Crystal record: BaFeRhSi9 (C2/c)

The starting structure is that of BaRh2Si9 (C2/c), with the Rh on one of its sites replaced by Fe.

VASP relaxed the atoms and the lattice in PBE, with PBE PAW potentials (Si, Fe_pv, Rh_pv, Ba_sv_GW), a 520 eV cutoff, Gaussian smearing of 0.1 eV and 5×5×4 k-points along the computed cell's own vectors. The spins are collinear and spin–orbit coupling is left out, so no moment has an orbital part. An atom's moment is the part within a sphere round it, so the atoms' moments needn't add up to the cell's.

Computing times, on virtual CPUs of a shared Intel Xeon server
Method | k-points | Work | Runs | Total CPU time
PBE (VASP) | 5×5×4 | 1 cell of 24 atoms, relaxed | 5 | 5.4 h
A total includes any relaxation, mostly from another method's geometry, and further runs for band edges, spin states, other properties or references, whose cells and meshes can differ.

The PBE formation energy is against the pure elements, each relaxed by the same method, and has no fitted corrections. In a test on known compounds, such values lay typically 0.05 eV per atom from measured enthalpies, and over 0.18 in one case of ten. It doesn't show whether the crystal is stable against other compounds.

Net spin moment of the 24-atom cell: PBE gives 0.00 μB
Formation energy: PBE gives −0.294 eV/atom
Volume: PBE gives 16.92 Å³ per atom

In PBE the state given has no atom with a moment of 0.1 μB or more, and no gap or one of under 0.1 eV. Its spins started with sizes of 3 μB on Fe. The crystal was first relaxed from a start with parallel spins, and one other pattern of signs was then tried at that geometry. That ended with much the same moments as the first. An order that wasn't tried may lie lower. The relaxation kept the symmetry of the atoms and their starting spins. Any distortions of under 0.02 Å were then averaged out.

The crystal is monoclinic, C2/c (No. 15), with a = 6.257 Å, b = 20.923 Å, c = 6.203 Å, β = 90.9°. These and the sites are of the conventional cell, and the computed one has 24 atoms.

Element | Site | Position | Spin moment in PBE (μB)
Si | 8f | 0.4965, 0.3461, 0.0349 | 0.00
Si | 8f | 0.2698, 0.1568, 0.2503 | 0.00
Si | 8f | 0.1252, 0.0430, 0.3995 | 0.00
Si | 8f | 0.1374, 0.4525, 0.1193 | 0.00
Si | 4e | 0, 0.7497, 1/4 | 0.00
Fe | 4e | 0, 0.0642, 3/4 | 0.00
Rh | 4e | 0, 0.5663, 1/4 | 0.00
Ba | 4e | 0, 0.3068, 1/4 | 0.00